Relaxed structures: Zr3NbC4

One point defect at a time was put into Zr3NbC4: C vacancy (next to 3 Nb and 3 Zr); Zr vacancy (site 1 of 2); C interstitial. The perfect cell has 32 atoms. Its lattice was held, and the atoms relaxed.

A neutral Zr vacancy (site 1 of 2) in Zr3NbC4 (R-3m), 32-atom cell, relaxed in PBEsol (VASP):
{"group": "R3m", "cell": {"a": 6.518, "c": 31.99}, "sites": [["C", "3a", 0, 0, 0.1246], ["C", "3a", 0, 0, 0.3718], ["C", "3a", 0, 0, 0.627], ["C", "3a", 0, 0, 0.8764], ["C", "9b", 0.0005, 0.5003, 0.3727], ["C", "9b", 0.0057, 0.5028, 0.63], ["C", "9b", 0.1671, 0.3342, 0.457], ["C", "9b", 0.1722, 0.3444, 0.2077], ["Nb", "3a", 0, 0, 0.9998], ["Nb", "9b", 0.0064, 0.5032, 0.9986], ["Zr", "3a", 0, 0, 0.4995], ["Zr", "3a", 0, 0, 0.7487], ["Zr", "9b", 0.0006, 0.5003, 0.7488], ["Zr", "9b", 0.0024, 0.5012, 0.2507], ["Zr", "9b", 0.1684, 0.3368, 0.8348]]}

A neutral C interstitial in Zr3NbC4 (R-3m), 32-atom cell, relaxed in PBEsol (VASP):
33
Lattice="6.5184 0 0 -3.2592 -5.6451 0 3.2592 1.8817 -10.6634" pbc="T T T"
Nb 3.264 -3.744 -10.659
C 3.264 -1.871 -9.459
C 4.953 0.979 -9.474
C 8.095 0.979 -9.474
C 6.524 -1.86 -9.421
Zr 3.264 0.088 -8.378
Zr 1.64 -2.809 -8.052
Zr 4.889 -2.809 -8.052
Zr 6.524 0.048 -8.094
C 3.264 -3.797 -6.674
C 0.005 -3.633 -6.734
C 1.9 -0.91 -6.697
C 4.629 -0.91 -6.697
C 3.264 -0.4 -6.361
Zr 0.005 -1.909 -5.267
Zr 1.677 0.915 -5.306
Zr 4.852 0.915 -5.306
Zr 3.264 -2.102 -5.141
C 6.524 -0.008 -3.982
C 1.588 -2.864 -3.947
C 4.941 -2.864 -3.947
C 3.264 -0.029 -3.852
Zr 0.005 -3.787 -2.597
Zr 3.264 -3.799 -2.594
Zr 1.635 -0.942 -2.603
Zr 4.894 -0.942 -2.603
C -1.633 -4.703 -1.26
C 1.644 -4.703 -1.26
C 3.264 -1.89 -1.254
C 0.005 -1.879 -1.238
Nb 1.665 -2.825 -0.058
Nb 4.864 -2.825 -0.058
Nb 3.264 -5.595 -0.041
